Relaxed structures: Li2AgAlN2

Films of Li2AgAlN2 with (100) faces were cut to different thicknesses. Each has the bulk's composition, and bare surfaces. Indices refer to the conventional cell of the ordered crystal (Pmn21). The in-plane lattice was held at the bulk's, and all atoms relaxed.

The (100) surface of Li2AgAlN2 (Pmn21), 4.8 Å film, relaxed in PBE (VASP) (doubtful: the cells may differ in a second way, such as a distortion that only some of them made, so their differences needn't come from the stated change):
18
Lattice="8.2693 0 0 0 4.8426 0 0 0 16.2176" pbc="T T F"
Li 3.206 4.729 5.725
Li 6.317 2.854 5.982
N 1.681 3.62 6.373
N 4.68 3.622 6.574
Ag 8.126 4.687 6.702
Al 3.129 2.637 6.803
N 6.661 0.823 8.109
N 3.495 1.297 8.109
Ag 0.193 2.3 8.109
Li 5.331 2.324 8.109
Al 4.949 4.737 8.109
Li 2.026 4.753 8.109
Al 3.129 2.637 9.415
Ag 8.126 4.687 9.515
N 4.68 3.622 9.644
N 1.681 3.62 9.845
Li 6.317 2.854 10.235
Li 3.206 4.729 10.492

The (100) surface of Li2AgAlN2 (Pmn21), 6.4 Å film, relaxed in PBE (VASP) (doubtful: the cells may differ in a second way, such as a distortion that only some of them made, so their differences needn't come from the stated change):
24
Lattice="8.2693 0 0 0 4.8426 0 0 0 17.8264" pbc="T T F"
Li 2.414 4.379 5.611
Li 5.375 2.517 5.723
Ag 7.552 4.633 6.426
N 4.007 3.665 6.506
N 1.121 3.533 6.829
N 6.023 1.132 7
Ag 7.831 2.213 7.293
Al 2.662 2.716 7.306
Al 4.63 0.097 7.693
Li 5.068 2.527 7.925
Li 1.441 0.259 8.114
N 3.27 1.386 8.421
N 4.999 3.807 9.405
Li 6.828 2.68 9.713
Li 3.201 0.106 9.902
Al 3.639 2.518 10.133
Al 5.607 0.295 10.52
Ag 0.438 4.634 10.533
N 2.246 3.553 10.827
N 7.149 1.111 10.998
N 4.262 1.244 11.321
Ag 0.717 2.211 11.4
Li 2.894 0.096 12.104
Li 5.855 1.958 12.216

The (100) surface of Li2AgAlN2 (Pmn21), 8.0 Å film, relaxed in PBE (VASP) (doubtful: the cells may differ in a second way, such as a distortion that only some of them made, so their differences needn't come from the stated change):
30
Lattice="8.2693 0 0 0 4.8426 0 0 0 19.4352" pbc="T T F"
Li 2.973 4.677 5.495
Li 5.844 2.483 6.05
N 1.577 3.594 6.324
Ag 7.871 4.671 6.394
N 4.551 3.887 6.532
Ag 0.136 2.25 7.082
Al 3.096 2.891 7.059
N 6.605 1.194 7.591
Al 4.968 0.279 7.848
Li 1.702 0.079 8.074
N 3.605 1.567 8.214
Li 5.71 2.776 8.326
Li 3.326 0.38 9.718
Li 6.856 0.394 9.718
Ag 0.213 2.837 9.718
Al 3.514 2.766 9.718
N 2.053 3.87 9.718
N 5.046 4.116 9.718
Li 5.71 2.776 11.109
N 3.605 1.567 11.221
Li 1.702 0.079 11.362
Al 4.968 0.279 11.587
N 6.605 1.194 11.844
Ag 0.136 2.25 12.353
Al 3.096 2.891 12.377
N 4.551 3.887 12.904
Ag 7.871 4.671 13.042
N 1.577 3.594 13.111
Li 5.844 2.483 13.385
Li 2.973 4.677 13.94

The (100) surface of Li2AgAlN2 (Pmn21), 9.7 Å film, relaxed in PBE (VASP) (doubtful: the cells may differ in a second way, such as a distortion that only some of them made, so their differences needn't come from the stated change):
36
Lattice="8.2693 0 0 0 4.8426 0 0 0 21.044" pbc="T T F"
Li 2.233 4.53 5.622
Li 5.109 2.496 5.913
Ag 7.303 4.679 6.378
N 0.89 3.565 6.63
N 3.8 3.789 6.594
Ag 7.644 2.259 7.234
N 5.825 1.145 7.26
Al 2.413 2.789 7.251
Al 4.268 0.236 7.84
Li 5.066 2.729 8.162
N 2.987 1.526 8.446
Li 1.171 4.838 8.367
Li 6.496 0.367 9.067
N 4.6 4.117 9.589
Al 3.216 2.774 9.921
Ag 8.153 2.473 9.991
Li 2.743 0.411 10.114
N 1.63 3.705 10.089
Li 5.526 2.832 10.93
N 6.64 1.284 10.955
Ag 0.116 0.051 11.053
Al 5.053 0.353 11.123
N 3.669 1.696 11.455
Li 1.773 2.788 11.977
N 5.282 3.947 12.598
Li 7.099 2.416 12.677
Li 3.203 0.307 12.882
Al 4.001 2.658 13.204
Al 5.856 0.367 13.793
N 2.444 3.566 13.784
Ag 0.625 4.681 13.81
N 7.379 1.143 14.414
N 4.47 1.367 14.45
Ag 0.967 2.258 14.666
Li 3.16 0.075 15.131
Li 6.036 2.108 15.422
